Relaxed structures: HoMn2

In HoMn2, every Ho atom was replaced by Sc, Zr or Er. Each began in the structure of HoMn2, and the atoms and the lattice relaxed within its symmetry.

HoMn2 (Fd-3m), spin-polarized, unstable to distortion according to a learned potential, relaxed in PBEsol (VASP):
{"group": "Fd-3m", "origin": 2, "cell": {"a": 7.033}, "sites": [["Ho", "8a", 0.125, 0.125, 0.125], ["Mn", "16d", 0, 0, 0.5]]}

ZrMn2 (Fd-3m), spin-polarized, relaxed in PBEsol (VASP):
{"group": "Fd-3m", "origin": 2, "cell": {"a": 6.926}, "sites": [["Mn", "16d", 0, 0, 0.5], ["Zr", "8a", 0.125, 0.125, 0.125]]}

ScMn2 (Fd-3m), held on the lattice of HoMn2, spin-polarized, relaxed in PBEsol (VASP):
{"group": "Fd-3m", "origin": 2, "cell": {"a": 7.033}, "sites": [["Mn", "16d", 0, 0, 0.5], ["Sc", "8a", 0.125, 0.125, 0.125]]}
